Hexagonal CuSnO2 from first principles

CuSnO2 was derived from CrSnO2 (P63/mmc) by replacing Cr by Cu.

We optimised the atoms and lattice with plane-wave r2SCAN in our DFT code, keeping the symmetry. We then ran the hybrid HSE06 (VASP) on the result.

Computing times, on virtual CPUs of a shared AMD EPYC server
Method | k-points | One run
r2SCAN (our DFT code) | 15×15×3 | 67 s on 1 CPU
MVS (VASP) | 15×15×3 | not given
r2SCAN (our DFT code, second run) | 15×15×3 | 46 s on 1 CPU
HSE06 (VASP) | 8×8×2 | not given
PBEsol+DMFT (w2dynamics) | 16×16×4 | not given
One run is the wall time to compute the 8-atom cell from scratch, at fixed geometry with those k-points, plus any analysis of its bands, orbitals and charges, which differs between methods. DMFT's k-points and times are for primitive cells, which can have fewer atoms, and one run covers its bands and all the iterations of its loop.

A machine-learned potential finds that this structure, once disturbed, distorts and gains at least 258 meV per atom. r2SCAN tends to overstate a metal's moments. Bulk CuSnO2 was computed with parallel spins. At its relaxed geometry under PBEsol, the lower of two antiparallel starts ends within 15 meV per magnetic atom, so the true order is left open. A review of the runs doubts the spin moment per atom from PBEsol (FLEUR), as a missing or small moment may come from starting with too little spin, or none.

data_CuSnO2
_symmetry_space_group_name_H-M 'P63/mmc'
_symmetry_Int_Tables_number 194
_cell_length_a 3.081
_cell_length_b 3.081
_cell_length_c 12.453
_cell_angle_alpha 90
_cell_angle_beta 90
_cell_angle_gamma 120
loop_
_atom_site_label
_atom_site_fract_x
_atom_site_fract_y
_atom_site_fract_z
O1 0.3333 0.6667 0.0813
Cu1 0 0 0
Sn1 0.3333 0.6667 0.25

At 0 K, r2SCAN finds no imaginary vibration at the zone centre, though the machine-learned potential PET-OMat-S finds it unstable, with imaginary vibration at the zone centre (down to 51i cm⁻¹).

Property | r2SCAN | HSE06
Formation energy (eV/atom) | −0.696 | n/a
Spin moment per atom (μB) | 0.32 | 0.39
Volume per atom (Å³) | 12.79 | n/a

It has no band gap in r2SCAN, and the states at the Fermi level are mainly Cu d and O p. All-electron PBEsol in the program FLEUR disagrees on the spin moment per atom, giving 0.00 μB. Local-orbital LDA in the program SIESTA disagrees on the spin moment per atom, giving 0.00 μB. The hybrid HSE06 in our DFT code has no result, as its electronic state failed the program's own checks. The hybrid HISS in our DFT code has no result, as its electronic state failed the program's own checks. Dynamical mean-field theory (PBEsol+DMFT in w2dynamics; U = 9.4 eV and J = 0.98 eV on Cu d; a static U of 8 eV on O p) describes the paramagnet at 600 K. Such results depend on U and J, and a gap is typically 0.6 eV off. The paramagnet is an insulator, whose states are 40% Cu d just below the gap and 24% just above. It has a gap of about 0.2 eV and unscreened d moments of up to 0.9 μB.